Relaxed structures: MgCuO2

One point defect at a time was put into MgCuO2: O vacancy (6-fold site); Mg vacancy; Cu vacancy. The perfect cell has 32 atoms. Its lattice was held, and the atoms relaxed.

MgCuO2 (Cmme), relaxed in r2SCAN:
{"group": "Cmme", "cell": {"a": 6.026, "b": 8.224, "c": 3.024}, "sites": [["Cu", "4e", 0.25, 0.25, 0], ["Mg", "4d", 0, 0, 0.5], ["O", "4a", 0.25, 0, 0], ["O", "4g", 0, 0.25, 0.4073]]}

A neutral O vacancy (6-fold site) in MgCuO2 (Cmme), 32-atom cell, relaxed in r2SCAN:
{"group": "F222", "cell": {"a": 6.048, "b": 12.051, "c": 16.447}, "sites": [["Cu", "8h", 0.25, 0.25, 0.1252], ["Cu", "8h", 0.25, 0.25, 0.6326], ["Cu", "16k", 0.2486, 0.0031, 0.8761], ["Mg", "8f", 0, 0.127, 0], ["Mg", "8f", 0, 0.1279, 0.5], ["Mg", "16k", 0.0119, 0.1191, 0.2492], ["O", "4c", 0.25, 0.25, 0.25], ["O", "8e", 0.2468, 0, 0.5], ["O", "8h", 0.25, 0.25, 0.0027], ["O", "8i", 0.25, 0.0042, 0.75], ["O", "16k", 0.0486, 0.1236, 0.1261], ["O", "16k", 0.0508, 0.1295, 0.6298]]}

A neutral O vacancy (6-fold site) in MgCuO2 (Cmme), 32-atom cell, relaxed in PBEsol:
{"group": "F222", "cell": {"a": 6.051, "b": 12.056, "c": 16.433}, "sites": [["Cu", "8h", 0.25, 0.25, 0.1251], ["Cu", "8h", 0.25, 0.25, 0.6322], ["Cu", "16k", 0.2485, 0.0033, 0.876], ["Mg", "8f", 0, 0.1268, 0], ["Mg", "8f", 0, 0.1277, 0.5], ["Mg", "16k", 0.0115, 0.1194, 0.2492], ["O", "4c", 0.25, 0.25, 0.25], ["O", "8e", 0.2468, 0, 0.5], ["O", "8h", 0.25, 0.25, 0.0028], ["O", "8i", 0.25, 0.0045, 0.75], ["O", "16k", 0.0515, 0.1235, 0.126], ["O", "16k", 0.0534, 0.1296, 0.6297]]}

A neutral Mg vacancy in MgCuO2 (Cmme), 32-atom cell, relaxed in r2SCAN:
{"group": "C2/m", "cell": {"a": 6.048, "b": 12.051, "c": 8.762, "beta": 110.19}, "sites": [["Cu", "8j", 0.1203, 0.121, 0.7591], ["Cu", "8j", 0.1288, 0.3755, 0.7558], ["Mg", "2b", 0, 0.5, 0], ["Mg", "4f", 0.25, 0.25, 0.5], ["Mg", "4g", 0, 0.2411, 0], ["Mg", "4i", 0.2477, 0.5, 0.4963], ["O", "4h", 0, 0.1242, 0.5], ["O", "4h", 0, 0.3737, 0.5], ["O", "4i", 0.1802, 0.5, 0.2475], ["O", "4i", 0.1881, 0, 0.2602], ["O", "8j", 0.0708, 0.2487, 0.2503], ["O", "8j", 0.2332, 0.3684, 0.9981]]}

A neutral Mg vacancy in MgCuO2 (Cmme), 32-atom cell, relaxed in PBEsol:
{"group": "C2/m", "cell": {"a": 6.051, "b": 12.056, "c": 8.756, "beta": 110.21}, "sites": [["Cu", "8j", 0.1201, 0.1211, 0.7588], ["Cu", "8j", 0.1294, 0.3757, 0.7559], ["Mg", "2b", 0, 0.5, 0], ["Mg", "4f", 0.25, 0.25, 0.5], ["Mg", "4g", 0, 0.241, 0], ["Mg", "4i", 0.2476, 0.5, 0.4962], ["O", "4h", 0, 0.1243, 0.5], ["O", "4h", 0, 0.3739, 0.5], ["O", "4i", 0.1821, 0.5, 0.2476], ["O", "4i", 0.1883, 0, 0.2594], ["O", "8j", 0.069, 0.2489, 0.2504], ["O", "8j", 0.233, 0.3684, 0.9983]]}

A neutral Cu vacancy in MgCuO2 (Cmme), 32-atom cell, relaxed in r2SCAN:
{"group": "C2/m", "cell": {"a": 6.048, "b": 16.447, "c": 6.742, "beta": 116.65}, "sites": [["Cu", "2d", 0, 0.5, 0.5], ["Cu", "4e", 0.25, 0.25, 0], ["Cu", "4h", 0, 0.2517, 0.5], ["Cu", "4i", 0.2433, 0, 0.9893], ["Mg", "8j", 0.1244, 0.123, 0.2534], ["Mg", "8j", 0.1352, 0.3769, 0.2539], ["O", "4h", 0, 0.1347, 0.5], ["O", "4h", 0, 0.3722, 0.5], ["O", "4i", 0.0887, 0.5, 0.2289], ["O", "4i", 0.1178, 0, 0.226], ["O", "8j", 0.1791, 0.249, 0.2489], ["O", "8j", 0.2496, 0.1311, 0.9984]]}

A neutral Cu vacancy in MgCuO2 (Cmme), 32-atom cell, relaxed in PBEsol:
{"group": "C2/m", "cell": {"a": 6.051, "b": 16.433, "c": 6.745, "beta": 116.65}, "sites": [["Cu", "2d", 0, 0.5, 0.5], ["Cu", "4e", 0.25, 0.25, 0], ["Cu", "4h", 0, 0.2517, 0.5], ["Cu", "4i", 0.2433, 0, 0.9892], ["Mg", "8j", 0.124, 0.1232, 0.2532], ["Mg", "8j", 0.1342, 0.3767, 0.2536], ["O", "4h", 0, 0.1346, 0.5], ["O", "4h", 0, 0.3725, 0.5], ["O", "4i", 0.0875, 0.5, 0.2277], ["O", "4i", 0.1185, 0, 0.2246], ["O", "8j", 0.1796, 0.249, 0.2488], ["O", "8j", 0.2497, 0.1309, 0.9986]]}
